Computed properties of CdPb2HgSTe3 (Pm)

This crystal was derived from Cd3HgSTe3 (Pm; itself made from CdTe by substitution) by replacing 66.7% of the Cd by Pb in an ordered pattern.

HSE06: hybrid DFT (our DFT code), gave the structure
r2SCAN: meta-GGA DFT (our DFT code), relaxed for itself
PET-OMAD-S: machine-learned potential, relaxed for itself

Computing times, on virtual CPUs of a shared AMD EPYC server
Method | k-points | One run
HSE06 (our DFT code) | 3×5×3 | 2 min on 2 CPUs
r2SCAN (our DFT code) | 3×6×3 | 87 s on 1 CPU
rSCAN (VASP) | 3×6×3 | not given
r2SCAN-L (VASP) | 3×6×3 | not given
DD-r2SCANH+SOC (our DFT code) | 2×3×2 | 3.6 min on 4 CPUs
PET-OMAD-S | n/a | under 1 s on 1 CPU
One run is the wall time to compute the 8-atom cell from scratch, at fixed geometry with those k-points, plus any analysis of its bands, orbitals and charges, which differs between methods. One run of DD-r2SCANH+SOC (our DFT code) leaves out the run for its permittivity. Semilocal runs correct the energies, forces and stresses of HSE06 (our DFT code) for a coarse k-mesh, and a single run's time leaves them out.

The cell's proportions changed by 33% as it relaxed. A machine-learned potential finds that this structure, once disturbed, distorts and gains at least 33 meV per atom. Spin-orbit coupling is left out of the properties listed below, though the crystal holds Hg, Pb and Te. The formation energy's elemental references include the S8 molecule. The HSE06 k-mesh is coarse, which can put its gap about 0.05 eV off.

The crystal is monoclinic (Pm). Its primitive cell in extended XYZ format, in Å:
8
Lattice="6.9426 0 -0.0508 0 4.5864 0 -0.0569 0 9.4122" pbc="T T T"
S 4.148 2.293 5.912
Pb 3.737 0 7.472
Pb 0.25 0 1.633
Cd 3.611 2.293 3.376
Te 0.669 0 7.593
Te 4.158 0 1.781
Te 0.742 2.293 3.549
Hg 6.756 2.293 6.156

Property | Method and value
Band gap (eV) | HSE06 gives 1.34, r2SCAN gives 0.88
Formation energy (eV/atom) | HSE06 gives −0.372, r2SCAN gives −0.376, PET-OMAD-S gives −0.243
Volume per atom (Å³) | HSE06 gives 37.46, r2SCAN gives 37.09, PET-OMAD-S gives 35.54
Harmonic-mean electron mass (m_e) | r2SCAN gives 0.441

In HSE06 the gap is indirect. Local-orbital LDA in the program CP2K disagrees on the band gap, giving 0.27 eV. PBEsol in our DFT code disagrees on the band gap, giving 0.44 eV.

At 0 K, HSE06 finds no imaginary vibration at the zone centre, though PBEsol in our DFT code finds a vibration that is very soft or unstable.